Crystal record: Sr2AgCu (R3m)

Sr2AgCu was derived from Sr2AuCu (R3m) by replacing Au by Ag.

The geometry is from r2SCAN (our DFT code, 500 eV cutoff) under symmetry constraints. Values from PBEsol (our DFT code) follow a separate relaxation.

Computing times, on virtual CPUs of a shared AMD EPYC server
Method | k-points | One run
r2SCAN (our DFT code) | 10×10×10 | 69 s on 1 CPU
PBEsol (our DFT code) | 10×10×10 | 48 s on 1 CPU
rSCAN (VASP) | 10×10×10 | not given
HSE06 (our DFT code) | 8×8×8 | 60 s on 8 CPUs
One run is the wall time to compute the 4-atom cell from scratch, at fixed geometry with those k-points, plus any analysis of its bands, orbitals and charges, which differs between methods.

The plasma energy is the unscreened one, from the bands' slopes on the Fermi surface, which was sampled on a fine grid of its own, and not on the k-mesh. It is not the plasmon's energy, which is shifted by transitions between bands. Among metals that have been measured, Drude fits to optical data mostly come within 10% of such values for simple and noble metals. They are up to about 40% lower for transition metals and their compounds, and lower still for strongly correlated ones. The mean over directions is a root mean square. The resistivity is only the part that phonons cause in a perfect, ordered crystal, by the Boltzmann equation with harmonic phonons and no thermal expansion. In tests, half of 74 compounds measured 1.1 to 2 times r2SCAN's value, or 1.2 to 2.1 times PBEsol's, in part from their defects. A quarter measured more, carbides often several times as much, and a few about a third less than was computed. The mean over directions is the inverse of the mean conductivity, and is near a polycrystal's value.

Property | r2SCAN | PBEsol
Formation energy (eV/atom) | −0.140 | −0.126
Volume per atom (Å³) | 33.99 | 32.58
Resistivity from phonons at 300 K (mean over directions), in μΩ cm | 11.6 | 12.5
Drude plasma energy (mean over directions), in eV | 4.08 | 3.88

It has no band gap in r2SCAN. It has none in HSE06 either.

At 0 K, r2SCAN finds no imaginary vibration in a supercell of 256 atoms.

{"space_group": "R3m (No. 160, hexagonal axes)", "abc_angstrom": [4.504, 4.504, 23.218], "angles": [90, 90, 120], "sites": [["Cu", "3a", 0, 0, 0.5814], ["Sr", "3a", 0, 0, 0.0003], ["Sr", "3a", 0, 0, 0.8282], ["Ag", "3a", 0, 0, 0.2472]]}